Relaxed structures: CaYPt4Sn2

One point defect at a time was put into CaYPt4Sn2: Sn vacancy; Pt vacancy (next to 1 Ca, 4 Pt, 3 Sn and 3 Y). The perfect cell has 32 atoms. Its lattice was held, and the atoms relaxed.

A neutral Sn vacancy in CaYPt4Sn2 (P-6m2), 32-atom cell, relaxed in r2SCAN:
{"group": "P3m1", "cell": {"a": 9.065, "c": 9.131}, "sites": [["Ca", "1c", "2/3", "1/3", 0.9938], ["Ca", "3d", 0.1749, 0.3498, 0.997], ["Pt", "1a", 0, 0, 0.1675], ["Pt", "1a", 0, 0, 0.8527], ["Pt", "1c", "2/3", "1/3", 0.3367], ["Pt", "1c", "2/3", "1/3", 0.6457], ["Pt", "3d", 0.1656, 0.3313, 0.3435], ["Pt", "3d", 0.1659, 0.3319, 0.6605], ["Pt", "3d", 0.5003, 0.0007, 0.1721], ["Pt", "3d", 0.5003, 0.0007, 0.8208], ["Sn", "1b", "1/3", "2/3", 0.2493], ["Sn", "3d", 0.3295, 0.1648, 0.7587], ["Sn", "3d", 0.3316, 0.1658, 0.2432], ["Y", "1a", 0, 0, 0.5068], ["Y", "3d", 0.0054, 0.5027, 0.5017]]}

A neutral Sn vacancy in CaYPt4Sn2 (P-6m2), 32-atom cell, relaxed in PBEsol:
{"group": "P3m1", "cell": {"a": 9.034, "c": 8.991}, "sites": [["Ca", "1c", "2/3", "1/3", 0.0073], ["Ca", "3d", 0.1596, 0.3193, 0.0026], ["Pt", "1b", "1/3", "2/3", 0.1494], ["Pt", "1b", "1/3", "2/3", 0.831], ["Pt", "1c", "2/3", "1/3", 0.353], ["Pt", "1c", "2/3", "1/3", 0.6639], ["Pt", "3d", 0.166, 0.3319, 0.339], ["Pt", "3d", 0.1676, 0.3352, 0.6565], ["Pt", "3d", 0.3309, 0.1654, 0.1761], ["Pt", "3d", 0.3338, 0.1669, 0.8316], ["Sn", "1a", 0, 0, 0.7511], ["Sn", "3d", 0.001, 0.5005, 0.7566], ["Sn", "3d", 0.0023, 0.5012, 0.242], ["Y", "1b", "1/3", "2/3", 0.4916], ["Y", "3d", 0.3278, 0.1639, 0.4983]]}

A neutral Pt vacancy (next to 1 Ca, 4 Pt, 3 Sn and 3 Y) in CaYPt4Sn2 (P-6m2), 32-atom cell, relaxed in r2SCAN:
{"group": "P3m1", "cell": {"a": 9.065, "c": 9.131}, "sites": [["Ca", "1c", "2/3", "1/3", 0.993], ["Ca", "3d", 0.1691, 0.3381, 0.0008], ["Pt", "1a", 0, 0, 0.1683], ["Pt", "1a", 0, 0, 0.8351], ["Pt", "1c", "2/3", "1/3", 0.3374], ["Pt", "3d", 0.1661, 0.3322, 0.6579], ["Pt", "3d", 0.1673, 0.3347, 0.3428], ["Pt", "3d", 0.5, 0, 0.1723], ["Pt", "3d", 0.5005, 0.0011, 0.8239], ["Sn", "1b", "1/3", "2/3", 0.2447], ["Sn", "1b", "1/3", "2/3", 0.7446], ["Sn", "3d", 0.331, 0.1655, 0.7624], ["Sn", "3d", 0.3321, 0.166, 0.2461], ["Y", "1a", 0, 0, 0.5021], ["Y", "3d", 0.5031, 0.0062, 0.4993]]}

A neutral Pt vacancy (next to 1 Ca, 4 Pt, 3 Sn and 3 Y) in CaYPt4Sn2 (P-6m2), 32-atom cell, relaxed in PBEsol:
{"group": "P3m1", "cell": {"a": 9.034, "c": 8.991}, "sites": [["Ca", "1c", "2/3", "1/3", 0.0071], ["Ca", "3d", 0.1649, 0.3299, 0.9994], ["Pt", "1b", "1/3", "2/3", 0.1658], ["Pt", "1b", "1/3", "2/3", 0.8337], ["Pt", "1c", "2/3", "1/3", 0.6633], ["Pt", "3d", 0.1658, 0.3316, 0.6573], ["Pt", "3d", 0.1673, 0.3346, 0.3421], ["Pt", "3d", 0.3328, 0.1664, 0.1713], ["Pt", "3d", 0.3334, 0.1667, 0.8306], ["Sn", "1a", 0, 0, 0.2551], ["Sn", "1a", 0, 0, 0.755], ["Sn", "3d", 0.0002, 0.5001, 0.2388], ["Sn", "3d", 0.0013, 0.5006, 0.7537], ["Y", "1b", "1/3", "2/3", 0.4984], ["Y", "3d", 0.3396, 0.1698, 0.5001]]}
